Relaxed structures: HgP2

In HgP2, every Hg atom was replaced by Mg or Cd. Each began in the structure of HgP2, and the atoms and the lattice relaxed within its symmetry.

HgP2 (Pna21), relaxed in LDA (Quantum ESPRESSO):
{"group": "Pna2_1", "cell": {"a": 9.724, "b": 5.343, "c": 5.079}, "sites": [["Hg", "4a", 0.1564, 0.8952, 0.9974], ["P", "4a", 0.0076, 0.2678, 0.8425], ["P", "4a", 0.1217, 0.5652, 0.6508]]}

MgP2 (Pna21), relaxed in LDA (Quantum ESPRESSO):
{"group": "Pna2_1", "cell": {"a": 9.778, "b": 5.308, "c": 5.158}, "sites": [["Mg", "4a", 0.1495, 0.8966, 0.9923], ["P", "4a", 0.0051, 0.2691, 0.8493], ["P", "4a", 0.1223, 0.553, 0.6491]]}

MgP2 (Pna21), held on the lattice of HgP2, relaxed in r2SCAN (VASP):
{"group": "Pna2_1", "cell": {"a": 9.874, "b": 5.444, "c": 5.149}, "sites": [["Mg", "4a", 0.1477, 0.9002, 0.9921], ["P", "4a", 0.0066, 0.2741, 0.8491], ["P", "4a", 0.1222, 0.5538, 0.6494]]}

MgP2 (Pna21), held on the lattice of HgP2, relaxed in PBEsol (VASP):
{"group": "Pna2_1", "cell": {"a": 9.819, "b": 5.4, "c": 5.126}, "sites": [["Mg", "4a", 0.1488, 0.8973, 0.9916], ["P", "4a", 0.0067, 0.2712, 0.8499], ["P", "4a", 0.1226, 0.5533, 0.6491]]}

MgP2 (Pna21), held on the lattice of HgP2, relaxed in LDA (Quantum ESPRESSO):
{"group": "Pna2_1", "cell": {"a": 9.724, "b": 5.342, "c": 5.079}, "sites": [["Mg", "4a", 0.1493, 0.8972, 0.9915], ["P", "4a", 0.0065, 0.2694, 0.8497], ["P", "4a", 0.1232, 0.5535, 0.6496]]}
